Relaxed structures: TiIr7

In TiIr7, every Ti atom was replaced by Zr or Hf. Each began in the structure of TiIr7, and the atoms and the lattice relaxed within its symmetry.

TiIr7 (Fm-3m), relaxed in PBEsol (Quantum ESPRESSO):
{"group": "Fm-3m", "cell": {"a": 7.662}, "sites": [["Ir", "4b", 0, 0, 0.5], ["Ir", "24d", 0, 0.25, 0.25], ["Ti", "4a", 0, 0, 0]]}

TiIr7 (Fm-3m), relaxed in LDA (GPAW):
{"group": "Fm-3m", "cell": {"a": 7.607}, "sites": [["Ir", "4b", 0, 0, 0.5], ["Ir", "24d", 0, 0.25, 0.25], ["Ti", "4a", 0, 0, 0]]}

TiIr7 (Fm-3m), relaxed in HSE06 (VASP):
{"group": "Fm-3m", "cell": {"a": 7.669}, "sites": [["Ir", "4b", 0, 0, 0.5], ["Ir", "24d", 0, 0.25, 0.25], ["Ti", "4a", 0, 0, 0]]}

TiIr7 (Fm-3m), relaxed in HSEsol (VASP):
{"group": "Fm-3m", "cell": {"a": 7.624}, "sites": [["Ir", "4b", 0, 0, 0.5], ["Ir", "24d", 0, 0.25, 0.25], ["Ti", "4a", 0, 0, 0]]}

ZrIr7 (Fm-3m), relaxed in PBEsol (Quantum ESPRESSO):
{"group": "Fm-3m", "cell": {"a": 7.758}, "sites": [["Ir", "4b", 0, 0, 0.5], ["Ir", "24d", 0, 0.25, 0.25], ["Zr", "4a", 0, 0, 0]]}

ZrIr7 (Fm-3m), relaxed in HSEsol (VASP):
{"group": "Fm-3m", "cell": {"a": 7.722}, "sites": [["Ir", "4b", 0, 0, 0.5], ["Ir", "24d", 0, 0.25, 0.25], ["Zr", "4a", 0, 0, 0]]}

HfIr7 (Fm-3m), relaxed in PBEsol (Quantum ESPRESSO):
{"group": "Fm-3m", "cell": {"a": 7.748}, "sites": [["Hf", "4a", 0, 0, 0], ["Ir", "4b", 0, 0, 0.5], ["Ir", "24d", 0, 0.25, 0.25]]}

HfIr7 (Fm-3m), relaxed in LDA (GPAW):
{"group": "Fm-3m", "cell": {"a": 7.694}, "sites": [["Hf", "4a", 0, 0, 0], ["Ir", "4b", 0, 0, 0.5], ["Ir", "24d", 0, 0.25, 0.25]]}

HfIr7 (Fm-3m), relaxed in HSE06 (VASP):
{"group": "Fm-3m", "cell": {"a": 7.754}, "sites": [["Hf", "4a", 0, 0, 0], ["Ir", "4b", 0, 0, 0.5], ["Ir", "24d", 0, 0.25, 0.25]]}

HfIr7 (Fm-3m), relaxed in HSEsol (VASP):
{"group": "Fm-3m", "cell": {"a": 7.708}, "sites": [["Hf", "4a", 0, 0, 0], ["Ir", "4b", 0, 0, 0.5], ["Ir", "24d", 0, 0.25, 0.25]]}
